Relaxed structures: ZrSn2PtSe8

Sheets with different numbers of (100) layers were taken from layered ZrSn2PtSe8, stacked as in the bulk. Indices refer to the conventional cell of the ordered crystal (P2/m). Each sheet stands free in vacuum, and its atoms and in-plane lattice relaxed.

ZrSn2PtSe8 (P2/m), relaxed in PBE+D3(BJ) (VASP):
{"group": "P2/m", "cell": {"a": 5.946, "b": 7.457, "c": 6.632, "beta": 90.38}, "sites": [["Pt", "1f", 0, 0.5, 0.5], ["Se", "2m", 0.2721, 0, 0.1725], ["Se", "2n", 0.2496, 0.5, 0.1961], ["Se", "4o", 0.2583, 0.2648, 0.6617], ["Sn", "2i", 0, 0.2511, 0], ["Zr", "1c", 0, 0, 0.5]]}

A sheet of ZrSn2PtSe8 (P2/m), 1 layer, unstable to distortion according to a learned potential, relaxed in r2SCAN+D3(BJ) (VASP):
12
Lattice="6.586 0 0 0 7.4747 0 0 0 16.2364" pbc="T T F"
Se 5.505 0 6.513
Se 2.232 1.994 6.6
Se 5.311 3.737 6.639
Se 2.232 5.481 6.6
Zr 3.293 0 8.118
Sn 0 1.879 8.118
Pt 3.293 3.737 8.118
Sn 0 5.596 8.118
Se 4.354 1.994 9.637
Se 1.275 3.737 9.597
Se 4.354 5.481 9.637
Se 1.081 0 9.724

A sheet of ZrSn2PtSe8 (P2/m), 1 layer, unstable to distortion according to a learned potential, relaxed in PBE+D3(BJ) (VASP):
12
Lattice="6.5991 0 0 0 7.4357 0 0 0 16.2364" pbc="T T F"
Se 5.491 0 6.485
Se 2.236 1.979 6.578
Se 5.31 3.718 6.62
Se 2.236 5.457 6.578
Zr 3.3 0 8.118
Sn 0 1.864 8.118
Pt 3.3 3.718 8.118
Sn 0 5.572 8.118
Se 1.289 3.718 9.616
Se 4.363 1.979 9.659
Se 4.363 5.457 9.659
Se 1.108 0 9.751

A sheet of ZrSn2PtSe8 (P2/m), 2 layers, relaxed in r2SCAN+D3(BJ) (VASP):
24
Lattice="6.5918 0 0 0 7.4736 0 0 0 22.1823" pbc="T T F"
Se 5.515 0 6.398
Se 2.275 1.983 6.467
Se 5.311 3.737 6.477
Se 2.275 5.49 6.467
Sn 0.014 1.882 7.934
Sn 0.014 5.592 7.934
Pt 3.308 3.737 7.986
Zr 3.253 0 8.077
Se 1.269 3.737 9.433
Se 4.396 1.995 9.5
Se 4.396 5.478 9.5
Se 1.092 0 9.61
Se 5.46 0 12.572
Se 2.156 1.995 12.682
Se 5.283 3.737 12.749
Se 2.156 5.478 12.682
Zr 3.3 0 14.105
Sn 6.538 1.882 14.248
Pt 3.244 3.737 14.196
Sn 6.538 5.592 14.248
Se 4.277 1.983 15.716
Se 1.242 3.737 15.705
Se 4.277 5.49 15.716
Se 1.037 0 15.784

A sheet of ZrSn2PtSe8 (P2/m), 2 layers, relaxed in PBE+D3(BJ) (VASP):
24
Lattice="6.6151 0 0 0 7.4385 0 0 0 22.1823" pbc="T T F"
Se 5.488 0 6.484
Se 2.284 1.967 6.553
Se 5.286 3.719 6.551
Se 2.284 5.471 6.553
Sn 6.612 1.872 8.012
Sn 6.612 5.567 8.012
Pt 3.302 3.719 8.101
Zr 3.218 0 8.218
Se 1.255 3.719 9.544
Se 4.408 1.978 9.624
Se 4.408 5.461 9.624
Se 1.102 0 9.749
Se 5.474 0 12.434
Se 2.168 1.978 12.558
Se 5.32 3.719 12.638
Se 2.168 5.461 12.558
Zr 3.358 0 13.964
Pt 3.273 3.719 14.081
Sn 6.579 1.872 14.171
Sn 6.579 5.567 14.171
Se 4.291 1.967 15.629
Se 1.29 3.719 15.632
Se 4.291 5.471 15.629
Se 1.087 0 15.698
